Relaxed structures: Sn

In pure Sn, every Sn atom was replaced by C, Si, Ge or Pb. Each began in the structure of Sn, and the atoms and the lattice relaxed within its symmetry.

Sn (Fd-3m), relaxed in PW91 (GPAW):
{"group": "Fd-3m", "origin": 2, "cell": {"a": 6.628}, "sites": [["Sn", "8a", 0.125, 0.125, 0.125]]}

C (Fd-3m), relaxed in PW91 (GPAW):
{"group": "Fd-3m", "origin": 2, "cell": {"a": 3.571}, "sites": [["C", "8a", 0.125, 0.125, 0.125]]}

Ge (Fd-3m), relaxed in PW91 (GPAW):
{"group": "Fd-3m", "origin": 2, "cell": {"a": 5.762}, "sites": [["Ge", "8a", 0.125, 0.125, 0.125]]}

Pb (Fd-3m), unstable to distortion according to a learned potential, relaxed in PW91 (GPAW):
{"group": "Fd-3m", "origin": 2, "cell": {"a": 7.018}, "sites": [["Pb", "8a", 0.125, 0.125, 0.125]]}

Pb (Fd-3m), unstable to distortion according to a learned potential, relaxed in LDA (CP2K):
{"group": "Fd-3m", "origin": 2, "cell": {"a": 6.673}, "sites": [["Pb", "8a", 0.125, 0.125, 0.125]]}
